Orthorhombic La4RuAg3 from first principles

La4RuAg3 was modelled from La4RuCu3 (Pmm2) by replacing Cu by Au, then replacing Au by Ag.

Structure relaxed by PBEsol in our DFT code. Relaxed separately: the hybrid HSE06 (our DFT code), the machine-learned potential SevenNet-l3i5 and r2SCAN (our DFT code).

Computing times, on virtual CPUs of a shared AMD EPYC server
Method | k-points | One run
PBEsol (our DFT code) | 10×8×4 | 2.3 min on 1 CPU
TM (VASP) | 10×8×4 | not given
r2SCAN (our DFT code) | 10×8×4 | 2.3 min on 1 CPU
HSE06 (our DFT code) | 8×7×3 | 92 s on 6 CPUs
HSEsol (our DFT code) | 8×7×3 | 94 s on 6 CPUs
SevenNet-l3i5 | n/a | under 1 s on 1 CPU
One run is the wall time to compute the 8-atom cell from scratch, at fixed geometry with those k-points, plus any analysis of its bands, orbitals and charges, which differs between methods.

HSE06 tends to make a metal's bands too wide and its moments too large, so a GGA is often nearer to measurement. The density of states is a broadened average over interpolated bands, and can be 20% or more from the value at the Fermi level itself.

Property | Method and value
Formation energy (eV/atom) | PBEsol gives −0.223, HSE06 gives −0.293, SevenNet-l3i5 gives −0.286, r2SCAN gives −0.280
Volume per atom (Å³) | PBEsol gives 26.17, HSE06 gives 27.86, SevenNet-l3i5 gives 27.84, r2SCAN gives 27.54
Bulk modulus (GPa) | PBEsol gives 58, SevenNet-l3i5 gives 53, r2SCAN gives 54
Density of states at E_F (states/eV per atom) | PBEsol gives 0.84, HSE06 gives 0.62, r2SCAN gives 0.77
Shear modulus (GPa) | PBEsol gives 15, SevenNet-l3i5 gives 11, r2SCAN gives 14
Debye temperature from elasticity (K) | PBEsol gives 156, SevenNet-l3i5 gives 135, r2SCAN gives 151
Highest phonon at Γ (cm⁻¹) | PBEsol gives 144, SevenNet-l3i5 gives 130, r2SCAN gives 151

It has no band gap in PBEsol. It has none in HSE06 or HSEsol either.

At 0 K, PBEsol finds no imaginary vibration at the zone centre, though SevenNet-l3i5 finds it unstable, with imaginary vibration in a supercell of 64 atoms (down to 26i cm⁻¹).

The crystal is orthorhombic (Pmm2). Its primitive cell in POSCAR format:
La4RuAg3
1.0
3.9882 0 0
0 4.8229 0
0 0 10.885
Ag Ru La
3 1 4
Direct
0 0.5 0.5857
0.5 0 0.2296
0.5 0.5 0.081
0 0 0.7603
0 0 0.9862
0 0.5 0.2971
0.5 0 0.544
0.5 0.5 0.7996